Relaxed structures: Sr2Hg2CTe

Hydrostatic pressure was applied to Sr2Hg2CTe. The atoms and the lattice relaxed at each pressure.

Sr2Hg2CTe (P-6), unstable to distortion according to a learned potential, relaxed in PBE+D4 (CP2K):
{"group": "P-6", "cell": {"a": 7.941, "c": 8.791}, "sites": [["C", "1d", "1/3", "2/3", 0.5], ["C", "2g", 0, 0, 0.3368], ["Hg", "3j", 0.22, 0.007, 0], ["Hg", "3k", 0.0304, 0.2662, 0.5], ["Sr", "6l", 0.0165, 0.6394, 0.2579], ["Te", "1c", "1/3", "2/3", 0], ["Te", "1e", "2/3", "1/3", 0], ["Te", "1f", "2/3", "1/3", 0.5]]}

Sr2Hg2CTe (P-6), at 0.5 GPa, relaxed in PBE (Quantum ESPRESSO):
{"group": "P-6", "cell": {"a": 7.971, "c": 8.82}, "sites": [["C", "1d", "1/3", "2/3", 0.5], ["C", "2g", 0, 0, 0.34], ["Hg", "3j", 0.2204, 0.007, 0], ["Hg", "3k", 0.0306, 0.2666, 0.5], ["Sr", "6l", 0.0184, 0.6376, 0.26], ["Te", "1c", "1/3", "2/3", 0], ["Te", "1e", "2/3", "1/3", 0], ["Te", "1f", "2/3", "1/3", 0.5]]}

Sr2Hg2CTe (P-6), at 0.5 GPa, relaxed in PBE+D4 (CP2K):
{"group": "P-6", "cell": {"a": 7.914, "c": 8.762}, "sites": [["C", "1d", "1/3", "2/3", 0.5], ["C", "2g", 0, 0, 0.3348], ["Hg", "3j", 0.2201, 0.0068, 0], ["Hg", "3k", 0.0294, 0.2651, 0.5], ["Sr", "6l", 0.016, 0.6395, 0.2575], ["Te", "1c", "1/3", "2/3", 0], ["Te", "1e", "2/3", "1/3", 0], ["Te", "1f", "2/3", "1/3", 0.5]]}

Sr2Hg2CTe (P-6), at 1 GPa, relaxed in PBE (Quantum ESPRESSO):
{"group": "P-6", "cell": {"a": 7.937, "c": 8.782}, "sites": [["C", "1d", "1/3", "2/3", 0.5], ["C", "2g", 0, 0, 0.3383], ["Hg", "3j", 0.2205, 0.0069, 0], ["Hg", "3k", 0.0302, 0.2667, 0.5], ["Sr", "6l", 0.0184, 0.6373, 0.2598], ["Te", "1c", "1/3", "2/3", 0], ["Te", "1e", "2/3", "1/3", 0], ["Te", "1f", "2/3", "1/3", 0.5]]}

Sr2Hg2CTe (P-6), at 1 GPa, relaxed in PBE+D4 (CP2K):
{"group": "P-6", "cell": {"a": 7.89, "c": 8.732}, "sites": [["C", "1d", "1/3", "2/3", 0.5], ["C", "2g", 0, 0, 0.3332], ["Hg", "3j", 0.2202, 0.0066, 0], ["Hg", "3k", 0.0283, 0.2642, 0.5], ["Sr", "6l", 0.0157, 0.6395, 0.2572], ["Te", "1c", "1/3", "2/3", 0], ["Te", "1e", "2/3", "1/3", 0], ["Te", "1f", "2/3", "1/3", 0.5]]}

Sr2Hg2CTe (P-6), at 1.5 GPa, relaxed in PBE (Quantum ESPRESSO):
{"group": "P-6", "cell": {"a": 7.905, "c": 8.747}, "sites": [["C", "1d", "1/3", "2/3", 0.5], ["C", "2g", 0, 0, 0.3369], ["Hg", "3j", 0.2207, 0.0068, 0], ["Hg", "3k", 0.0299, 0.2668, 0.5], ["Sr", "6l", 0.0183, 0.6371, 0.2596], ["Te", "1c", "1/3", "2/3", 0], ["Te", "1e", "2/3", "1/3", 0], ["Te", "1f", "2/3", "1/3", 0.5]]}

Sr2Hg2CTe (P-6), at 1.5 GPa, relaxed in PBE+D4 (CP2K):
{"group": "P-6", "cell": {"a": 7.854, "c": 8.678}, "sites": [["C", "1d", "1/3", "2/3", 0.5], ["C", "2g", 0, 0, 0.3338], ["Hg", "3j", 0.2207, 0.0069, 0], ["Hg", "3k", 0.029, 0.2666, 0.5], ["Sr", "6l", 0.0168, 0.6383, 0.258], ["Te", "1c", "1/3", "2/3", 0], ["Te", "1e", "2/3", "1/3", 0], ["Te", "1f", "2/3", "1/3", 0.5]]}
